Relaxed structures: TiVO4

The crystal structure of TiVO4 was changed from I-4m2 to F222 or Imm2. The composition was held, and the atoms and the lattice relaxed within each structure's symmetry.

TiVO4 (Imm2), spin-polarized, unstable to distortion according to a learned potential, relaxed in PBE (VASP):
{"group": "Imm2", "cell": {"a": 3.704, "b": 3.835, "c": 9.635}, "sites": [["O", "2a", 0, 0, 0.2046], ["O", "2a", 0, 0, 0.7974], ["O", "2b", 0, 0.5, 0.5373], ["O", "2b", 0, 0.5, 0.9585], ["Ti", "2b", 0, 0.5, 0.7559], ["V", "2a", 0, 0, 0.9964]]}
